Relaxed structures: CsKSnCl6

Films of CsKSnCl6 with (110) faces were cut to different thicknesses. Each has the bulk's composition, and bare surfaces. The in-plane lattice was held at the bulk's, and all atoms relaxed.

CsKSnCl6 (F-43m), relaxed in PBE (Quantum ESPRESSO):
{"group": "F-43m", "cell": {"a": 10.491}, "sites": [["Cl", "24f", 0, 0, 0.236], ["Cs", "4d", 0.25, 0.25, 0.75], ["K", "4c", 0.25, 0.25, 0.25], ["Sn", "4a", 0, 0, 0]]}

The (110) surface of CsKSnCl6 (F-43m), 11.2 Å film, relaxed in PBE (Quantum ESPRESSO):
27
Lattice="7.4184 0 0 0 10.4913 0 0 0 23.939" pbc="T T F"
Cl 1.882 5.133 6.595
Cl 5.536 5.133 6.595
Sn 3.709 5.212 8.223
Cl 3.709 7.688 8.241
Cs 0 7.785 8.279
Cl 3.709 2.748 8.384
K 0 3.161 8.658
Cl 1.987 5.295 10.068
Cl 5.431 5.295 10.068
Cl 1.739 10.457 10.211
Cl 5.679 10.457 10.211
Cl 0 2.452 11.969
Cs 3.709 2.592 11.969
K 3.709 7.673 11.969
Cl 0 7.973 11.969
Sn 0 10.442 11.969
Cl 1.739 10.457 13.728
Cl 5.679 10.457 13.728
Cl 1.987 5.295 13.871
Cl 5.431 5.295 13.871
K 0 3.161 15.281
Cl 3.709 2.748 15.555
Sn 3.709 5.212 15.716
Cl 3.709 7.688 15.698
Cs 0 7.785 15.66
Cl 1.882 5.133 17.344
Cl 5.536 5.133 17.344
